Relaxed structures: Se

In pure Se, one Se atom in 27 was replaced by As or Sb. All runs used one cell of 27 atoms, in which the atoms and the lattice relaxed.

As substituting for Se in Se (P3121), 1 in 27, relaxed in r2SCAN+D3(BJ):
27
Lattice="-6.4213 3.6123 5.0034 0 7.363 -5.0954 -6.4213 -3.6123 -5.0034" pbc="T T T"
As -7.579 3.735 -8.421
Se -6.024 2.875 -6.777
Se -5.996 4.562 -5.069
Se -6.024 -2.768 -4.969
Se -8.083 0.875 -5.007
Se -10.233 4.581 -5.035
Se -1.603 4.881 -4.909
Se -9.5 -0.094 -3.362
Se -5.224 0.048 -3.398
Se -7.417 3.733 -3.361
Se -3.079 3.814 -3.381
Se -9.38 7.348 -3.417
Se -5.308 7.348 -3.417
Se -11.645 3.672 -3.344
Se -8.025 -1.161 -1.834
Se -3.812 -0.861 -1.708
Se -10.152 2.813 -1.695
Se -5.92 2.839 -1.725
Se -1.662 2.845 -1.736
Se -3.839 6.495 -1.72
Se -7.982 6.62 -1.688
Se -7.982 0.713 -0.052
Se -3.839 0.837 -0.019
Se -10.152 4.519 -0.044
Se -5.92 4.493 -0.014
Se -7.417 3.599 1.621
Se -5.996 2.771 3.329

Sb substituting for Se in Se (P3121), 1 in 27, relaxed in r2SCAN+D3(BJ):
27
Lattice="-6.415 3.6403 5.0456 0 7.416 -5.136 -6.415 -3.6403 -5.0456" pbc="T T T"
Sb -7.662 3.761 -8.49
Se -5.934 2.858 -6.734
Se -10.229 4.625 -5.078
Se -5.981 4.586 -5.089
Se -8.077 0.866 -5.049
Se -1.618 4.913 -4.926
Se -9.5 -0.1 -3.406
Se -5.187 0.032 -3.444
Se -11.602 3.714 -3.354
Se -7.405 3.746 -3.389
Se -3.085 3.846 -3.392
Se -9.36 7.401 -3.444
Se -5.378 7.401 -3.444
Se -8.033 -1.168 -1.872
Se -3.814 -0.879 -1.72
Se -10.086 2.854 -1.716
Se -5.925 2.866 -1.735
Se -1.662 2.88 -1.749
Se -7.978 6.63 -1.738
Se -3.897 6.56 -1.724
Se -12.349 0.888 -0.064
Se -7.978 0.756 -0.014
Se -3.897 0.826 -0.028
Se -10.086 4.531 -0.036
Se -5.925 4.519 -0.018
Se -7.405 3.639 1.637
Se -5.981 2.8 3.337
